Relaxed structures: ScNb2Rh9

One point defect at a time was put into ScNb2Rh9: Nb-on-Sc antisite; Nb-on-Rh antisite (site 4 of 4); N interstitial. The perfect cell has 48 atoms. Its lattice was held, and the atoms relaxed.

ScNb2Rh9 (P4/mmm), relaxed in PBEsol:
{"group": "P4/mmm", "cell": {"a": 3.855, "c": 11.561}, "sites": [["Nb", "2g", 0, 0, 0.3309], ["Rh", "1c", 0.5, 0.5, 0], ["Rh", "2e", 0, 0.5, 0.5], ["Rh", "2h", 0.5, 0.5, 0.3357], ["Rh", "4i", 0, 0.5, 0.1717], ["Sc", "1a", 0, 0, 0]]}

A neutral Nb-on-Sc antisite in ScNb2Rh9 (P4/mmm), 48-atom cell, relaxed in r2SCAN:
{"group": "I4/mmm", "cell": {"a": 7.755, "c": 23.256}, "sites": [["Nb", "2a", 0, 0, 0], ["Nb", "4e", 0, 0, 0.1662], ["Nb", "4e", 0, 0, 0.3351], ["Nb", "8g", 0, 0.5, 0.1657], ["Rh", "8h", 0.2467, 0.2467, 0], ["Rh", "16m", 0.2496, 0.2496, 0.1676], ["Rh", "16n", 0, 0.2469, 0.0851], ["Rh", "16n", 0, 0.2503, 0.25], ["Rh", "16n", 0, 0.2507, 0.4142], ["Sc", "2b", 0, 0, 0.5], ["Sc", "4c", 0, 0.5, 0]]}

A neutral Nb-on-Sc antisite in ScNb2Rh9 (P4/mmm), 48-atom cell, relaxed in PBEsol:
{"group": "I4/mmm", "cell": {"a": 7.71, "c": 23.121}, "sites": [["Nb", "2a", 0, 0, 0], ["Nb", "4e", 0, 0, 0.1662], ["Nb", "4e", 0, 0, 0.335], ["Nb", "8g", 0, 0.5, 0.1658], ["Rh", "8h", 0.247, 0.247, 0], ["Rh", "16m", 0.2496, 0.2496, 0.1675], ["Rh", "16n", 0, 0.2471, 0.085], ["Rh", "16n", 0, 0.2503, 0.25], ["Rh", "16n", 0, 0.2507, 0.4144], ["Sc", "2b", 0, 0, 0.5], ["Sc", "4c", 0, 0.5, 0]]}

A neutral Nb-on-Rh antisite (site 4 of 4) in ScNb2Rh9 (P4/mmm), 48-atom cell, relaxed in r2SCAN:
48
Lattice="0 7.7555 0 -7.7555 0 0 3.8777 3.8777 11.6281" pbc="T T T"
Sc -3.878 0.024 0.018
Rh -5.915 1.939 0.005
Rh -1.84 1.939 0.005
Sc -3.878 3.853 0.018
Rh -5.767 5.817 0.011
Rh -1.988 5.817 0.011
Nb 0 1.939 1.844
Rh -3.878 1.939 2.008
Rh -5.875 3.885 2.01
Rh -1.881 3.885 2.01
Rh -3.878 5.817 2.029
Rh 0 5.817 2.012
Rh -5.875 7.749 2.01
Rh -1.881 7.749 2.01
Nb -3.878 3.849 3.844
Nb -3.878 7.784 3.844
Rh -5.867 1.939 3.913
Rh -1.888 1.939 3.913
Rh -5.796 5.817 3.919
Rh -1.959 5.817 3.919
Nb 0 3.981 3.966
Nb 0 7.653 3.966
Rh 0 1.939 5.815
Rh -5.807 3.874 5.82
Rh -1.949 3.874 5.82
Rh -3.878 5.817 5.825
Rh 0 5.817 5.837
Rh -5.807 7.759 5.82
Rh -1.949 7.759 5.82
Rh -3.878 9.694 5.832
Rh -1.94 5.817 7.731
Rh 1.94 5.817 7.731
Rh -1.934 9.694 7.717
Rh 1.934 9.694 7.717
Nb -3.878 3.909 7.785
Nb 0 3.851 7.788
Nb -3.878 7.724 7.785
Nb 0 7.783 7.788
Rh -1.923 3.88 9.623
Rh 1.923 3.88 9.623
Rh -3.878 5.817 9.639
Rh 0 5.817 9.6
Rh -1.923 7.753 9.623
Rh 1.923 7.753 9.623
Rh -3.878 9.694 9.563
Rh 0 9.694 9.629
Sc -3.878 7.945 11.49
Sc -3.878 11.443 11.49

A neutral Nb-on-Rh antisite (site 4 of 4) in ScNb2Rh9 (P4/mmm), 48-atom cell, relaxed in PBEsol:
48
Lattice="0 7.7102 0 -7.7102 0 0 3.8551 3.8551 11.5607" pbc="T T T"
Sc -3.855 0.021 0.016
Rh -5.871 1.928 0.004
Rh -1.84 1.928 0.004
Sc -3.855 3.834 0.016
Rh -5.737 5.783 0.01
Rh -1.973 5.783 0.01
Nb 0 1.928 1.828
Rh -3.855 1.928 1.992
Rh -5.833 3.863 1.995
Rh -1.878 3.863 1.995
Rh -3.855 5.783 2.01
Rh 0 5.783 1.996
Rh -5.833 7.702 1.995
Rh -1.878 7.702 1.995
Nb -3.855 3.83 3.826
Nb -3.855 7.735 3.826
Rh -5.828 1.928 3.888
Rh -1.883 1.928 3.888
Nb 0 3.946 3.933
Rh -5.764 5.783 3.894
Rh -1.946 5.783 3.894
Nb 0 7.619 3.933
Rh 0 1.928 5.781
Rh -5.774 3.852 5.787
Rh -1.936 3.852 5.787
Rh -3.855 5.783 5.792
Rh 0 5.783 5.798
Rh -5.774 7.713 5.787
Rh -1.936 7.713 5.787
Rh -3.855 9.638 5.797
Nb 0 3.832 7.741
Nb -3.855 3.883 7.739
Rh -1.927 5.783 7.689
Rh 1.927 5.783 7.689
Nb -3.855 7.682 7.739
Nb 0 7.733 7.741
Rh -1.924 9.638 7.676
Rh 1.924 9.638 7.676
Rh -3.855 9.638 9.52
Rh -1.913 3.857 9.572
Rh 1.913 3.857 9.572
Rh -3.855 5.783 9.588
Rh 0 5.783 9.552
Rh -1.913 7.708 9.572
Rh 1.913 7.708 9.572
Rh 0 9.638 9.576
Sc -3.855 7.89 11.431
Sc -3.855 11.385 11.431

A neutral N interstitial in ScNb2Rh9 (P4/mmm), 48-atom cell, relaxed in r2SCAN:
{"group": "I4mm", "cell": {"a": 7.755, "c": 23.256}, "sites": [["N", "2a", 0, 0, 0.3306], ["Nb", "8c", 0.2444, 0.2444, 0.9182], ["Nb", "8c", 0.2499, 0.2499, 0.5851], ["Rh", "2a", 0, 0, 0.0824], ["Rh", "2a", 0, 0, 0.2462], ["Rh", "2a", 0, 0, 0.4193], ["Rh", "2a", 0, 0, 0.5819], ["Rh", "2a", 0, 0, 0.75], ["Rh", "2a", 0, 0, 0.9184], ["Rh", "4b", 0, 0.5, 0.0821], ["Rh", "4b", 0, 0.5, 0.2497], ["Rh", "4b", 0, 0.5, 0.4183], ["Rh", "8d", 0, 0.2493, 0.8366], ["Rh", "8d", 0, 0.2499, 0.4999], ["Rh", "8d", 0, 0.25, 0.0005], ["Rh", "8d", 0, 0.25, 0.6633], ["Rh", "8d", 0, 0.2505, 0.1639], ["Rh", "8d", 0, 0.2577, 0.3354], ["Sc", "8c", 0.2441, 0.2441, 0.7485]]}

A neutral N interstitial in ScNb2Rh9 (P4/mmm), 48-atom cell, relaxed in PBEsol:
{"group": "I4mm", "cell": {"a": 7.71, "c": 23.121}, "sites": [["N", "2a", 0, 0, 0.3308], ["Nb", "8c", 0.2447, 0.2447, 0.9181], ["Nb", "8c", 0.2499, 0.2499, 0.585], ["Rh", "2a", 0, 0, 0.0825], ["Rh", "2a", 0, 0, 0.2462], ["Rh", "2a", 0, 0, 0.4193], ["Rh", "2a", 0, 0, 0.582], ["Rh", "2a", 0, 0, 0.7501], ["Rh", "2a", 0, 0, 0.9183], ["Rh", "4b", 0, 0.5, 0.0822], ["Rh", "4b", 0, 0.5, 0.2496], ["Rh", "4b", 0, 0.5, 0.4183], ["Rh", "8d", 0, 0.2492, 0.8364], ["Rh", "8d", 0, 0.25, 0.4999], ["Rh", "8d", 0, 0.25, 0.0004], ["Rh", "8d", 0, 0.25, 0.6635], ["Rh", "8d", 0, 0.2505, 0.1641], ["Rh", "8d", 0, 0.2579, 0.3352], ["Sc", "8c", 0.2444, 0.2444, 0.7485]]}
